Tetragonal Cs2SnCl3I from first principles

This crystal was built from Cs2PbBr3I (I4mm) by replacing Br by Cl, then replacing Pb by Sn.

How was it computed?
Structure relaxed by r2SCAN in our DFT code. Also run on that structure: the hybrid HSE06 (VASP) and the hybrid HISS+SOC (our DFT code). Relaxed separately: PBEsol (our DFT code).

Computing times, on virtual CPUs of a shared AMD EPYC server
Method | k-points | One run
r2SCAN (our DFT code) | 5×5×5 | 62 s on 1 CPU
PBEsol (our DFT code) | 5×5×5 | 33 s on 1 CPU
r2SCAN+D3(BJ) (GPAW) | 5×5×5 | not given
TASK (VASP) | 5×5×5 | not given
HISS+SOC (our DFT code) | 3×3×3 | 2.1 min on 4 CPUs
HSE06 (VASP) | 3×3×3 | not given
One run is the wall time to compute the 7-atom cell from scratch, at fixed geometry with those k-points, plus any analysis of its bands, orbitals and charges, which differs between methods.

The formation energy's elemental references include the I2 molecule. HISS is a doubly range-separated hybrid on PBE, with exact exchange only at middle range.

Where are the atoms?
Tetragonal, I4mm (No. 107), with a = 5.585 Å, c = 18.576 Å
Cl 2a (0, 0, 0.5204), 4b (0, 1/2, 0.3731)
I 2a (0, 0, 0.1966)
Cs 2a (0, 0, 0.9964), 2a (0, 0, 0.7286)
Sn 2a (0, 0, 0.3768)

Sn has 5 Cl at 2.67 to 2.79 and 1 I at 3.35 Å.

What does the calculation predict?
Band gap (eV): r2SCAN gives 1.78, HSE06 gives 2.14, PBEsol gives 1.34, HISS+SOC gives 2.16
Formation energy (eV/atom): r2SCAN gives −1.724, PBEsol gives −1.574
Volume per atom (Å³): r2SCAN gives 41.39, PBEsol gives 39.50
Bulk modulus (GPa): PBEsol gives 15
Harmonic-mean electron mass (m_e): r2SCAN gives 0.285, PBEsol gives 0.245
Harmonic-mean hole mass (m_e): r2SCAN gives 0.25, PBEsol gives 0.21
Mean electronic permittivity: r2SCAN gives 3.60, PBEsol gives 4.17
Shear modulus (GPa): PBEsol gives 6

In r2SCAN the gap is direct; the valence edge is mainly Cl p and Sn s; the conduction edge is mainly Sn p.

What is known of its stability?
At 0 K, r2SCAN finds it unstable, with imaginary vibration at the zone centre (down to 56i cm⁻¹), though local-orbital LDA in the program CP2K finds no imaginary vibration at the zone centre.